Nd2MnRhO6 (P21/c)

The starting structure is Materials Project mp-1220508.

Method
VASP relaxed the atoms and the lattice in PBE+U, with PBE PAW potentials (O, Mn_pv, Rh_pv, Nd_3), a 520 eV cutoff, Gaussian smearing of 0.05 eV, U = 3.9 eV on Mn d and 5×4×3 k-points along the computed cell's own vectors. r2SCAN was run once at that geometry, with no U, from the same starting spins. The spins are collinear and spin–orbit coupling is left out, so no moment has an orbital part. An atom's moment is the part within a sphere round it, so the atoms' moments needn't add up to the cell's. In a test, such moments on V to Ni lay typically 0.2 to 0.4 μB from measured ordered moments. In a test, a search of spin orders like the one below ended with antiparallel spins for three in four known antiferromagnets, and with parallel ones for seven in eight ferromagnets.

Computing times, on virtual CPUs of a shared server
Method | k-points | Work | Runs | Total CPU time
PBE+U (VASP) | 5×4×3 | 1 cell of 20 atoms, relaxed | 3 | 74 min
r2SCAN (VASP) | 5×4×3 | 1 cell of 20 atoms, fixed geometry | 1 | 64 min
A total includes any relaxation, mostly from another method's geometry, and further runs for band edges, spin states, other properties or references, whose cells and meshes can differ.

The 4f electrons of Nd are frozen in the core, as in Nd³⁺, so no computed moment includes theirs. By Hund's rules the free ion has 3.27 μB, from spin and orbit together, and a crystal's field can lower that. The PBE+U formation energy is against the pure elements, each relaxed by the same method but with no U on Mn. It includes the fitted corrections of Wang et al. (2021) that the Materials Project uses: −0.687 eV for each O and −1.668 eV for each Mn. In a test on known compounds, such values lay typically 0.05 eV per atom from measured enthalpies, and over 0.18 in one case of ten. It doesn't show whether the crystal is stable against other compounds.

Structure
The crystal is monoclinic, P21/c (No. 14), with a = 5.518 Å, b = 5.876 Å, c = 9.307 Å, β = 124.9°. These and the sites are of the conventional cell, and the computed one has 20 atoms.

Element | Site | Position | Spin moment in PBE+U, without the 4f electrons of Nd (μB) | Spin moment in r2SCAN, without the 4f electrons of Nd (μB)
O | 4e | 0.1418, 0.4680, 0.2449 | −0.04 | −0.02
O | 4e | 0.2443, 0.8025, 0.0505 | 0.01 | 0.03
O | 4e | 0.3598, 0.3007, 0.0493 | 0.00 | 0.02
Mn | 2c | 0, 0, 1/2 | 3.96 | 3.72
Rh | 2b | 1/2, 0, 0 | −0.01 | 0.09
Nd | 4e | 0.2708, 0.0712, 0.2505 | 0.00 | 0.00

Results
Property | Method and value
Net spin moment of the 20-atom cell, without the 4f electrons of Nd | PBE+U gives 8.00 μB, r2SCAN gives 8.00 μB
Formation energy | PBE+U gives −2.732 eV/atom
Volume | PBE+U gives 12.38 Å³ per atom

In PBE+U the state given has parallel spins, and a gap at the computed k-points. Its spins started with sizes of 5 μB on Mn and 1 μB on Rh. The crystal was first relaxed from a start with parallel spins, and one other pattern of signs was then tried at that geometry. The first state is the one given. The other had antiparallel spins that cancel, and lay within 1 meV per atom of Mn of it, above or below. So small a difference leaves the true order open. The relaxation kept the symmetry of the atoms and their starting spins. Any distortions of under 0.02 Å were then averaged out.